Trigonal Co4V2O9 from first principles

The starting structure is that of Co4Nb2O9 (C2/c), with Nb replaced by V.

Method
VASP relaxed the atoms and the lattice in PBE+U, with PBE PAW potentials (O, V_pv, Co), a 520 eV cutoff, Gaussian smearing of 0.05 eV, U = 3.25 eV on V d, U = 3.32 eV on Co d and 5×5×2 k-points along the computed cell's own vectors. r2SCAN was run once at that geometry, with no U, from the same starting spins. The spins are collinear and spin–orbit coupling is left out, so no moment has an orbital part. An atom's moment is the part within a sphere round it, so the atoms' moments needn't add up to the cell's. In a test, such moments on V to Ni lay typically 0.2 to 0.4 μB from measured ordered moments. In a test, a search of spin orders like the one below ended with antiparallel spins for three in four known antiferromagnets, and with parallel ones for seven in eight ferromagnets.

Computing times, on virtual CPUs of a shared Intel Xeon server
Method | k-points | Work | Runs | Total CPU time
PBE+U (VASP) | 5×5×2 | 1 cell of 30 atoms, relaxed | 21 | 36 h
r2SCAN (VASP) | 5×5×2 | 1 cell of 30 atoms, fixed geometry | 1 | 5.7 h
A total includes any relaxation, mostly from another method's geometry, and further runs for band edges, spin states, other properties or references, whose cells and meshes can differ.

The PBE+U formation energy is against the pure elements, each relaxed by the same method but with no U on V or Co. It includes the fitted corrections of Wang et al. (2021) that the Materials Project uses: −0.687 eV for each O, −1.700 eV for each V and −1.638 eV for each Co. In a test on known compounds, such values lay typically 0.05 eV per atom from measured enthalpies, and over 0.18 in one case of ten. It doesn't show whether the crystal is stable against other compounds.

Structure
The crystal is trigonal (P-3c1). Its 30-atom cell in JSON:
{"lattice_angstrom": [[4.4088, -2.5455, 0.0224], [4.4088, 2.5455, 0.0224], [-0.0699, 0.0, 13.7833]], "species": ["O", "O", "O", "O", "O", "O", "O", "O", "O", "O", "O", "O", "O", "O", "O", "O", "O", "O", "V", "V", "V", "V", "Co", "Co", "Co", "Co", "Co", "Co", "Co", "Co"], "fractional": [[0.0, 0.2832, 0.25], [0.7168, 0.0, 0.25], [0.2832, 0.7168, 0.25], [0.0, 0.7168, 0.75], [0.2832, 0.0, 0.75], [0.7168, 0.2832, 0.75], [0.3088, 0.6704, 0.586], [0.0208, 0.3088, 0.586], [0.6704, 0.0208, 0.586], [0.3296, 0.6912, 0.914], [0.6912, 0.9792, 0.914], [0.9792, 0.3296, 0.914], [0.6912, 0.3296, 0.414], [0.9792, 0.6912, 0.414], [0.3296, 0.9792, 0.414], [0.6704, 0.3088, 0.086], [0.3088, 0.0208, 0.086], [0.0208, 0.6704, 0.086], [0.0, 0.0, 0.6443], [0.0, 0.0, 0.8557], [0.0, 0.0, 0.3557], [0.0, 0.0, 0.1443], [0.6667, 0.6667, 0.0167], [0.6667, 0.6667, 0.5167], [0.3333, 0.3333, 0.9833], [0.6667, 0.6667, 0.8037], [0.3333, 0.3333, 0.4833], [0.3333, 0.3333, 0.6963], [0.6667, 0.6667, 0.3037], [0.3333, 0.3333, 0.1963]]}

Spin moments in μB, in the same order of atoms:
PBE+U: 0.00 0.00 0.00 0.00 0.00 0.00 −0.01 −0.01 −0.01 0.01 0.01 0.01 0.01 0.01 0.01 −0.01 −0.01 −0.01 0.05 −0.05 −0.05 0.05 2.67 2.67 −2.67 2.66 −2.67 −2.66 2.66 −2.66
r2SCAN: −0.01 −0.01 −0.01 −0.01 −0.01 −0.02 −0.01 −0.02 −0.02 −0.02 −0.02 −0.02 −0.03 −0.04 −0.04 0.02 0.02 0.02 0.13 0.07 0.15 −0.05 −2.60 −2.57 2.60 −2.65 2.59 2.58 −2.65 2.61

Results
Property | Method and value
Net spin moment of the 30-atom cell | PBE+U gives 0.00 μB, r2SCAN gives 0.01 μB
Formation energy | PBE+U gives −1.784 eV/atom
Volume | PBE+U gives 10.31 Å³ per atom

In PBE+U the state given has antiparallel spins that cancel, and a gap at the computed k-points. Its spins started with sizes of 4 μB on Co. The crystal was first relaxed from a start with parallel spins, and two other patterns of signs were then tried at that geometry. The lower lay 5 meV per atom of Co below the first state, so it was relaxed in its turn and is the one given. The first had parallel spins, with a net moment of 24.00 μB for this cell. So small a difference leaves the true order open. The relaxation kept the symmetry of the atoms and their starting spins. Any distortions of under 0.02 Å were then averaged out. The crystal started in the space group C2/c and ended in P-3c1. That change may belong to this one state at 0 K, and need not be seen in a sample.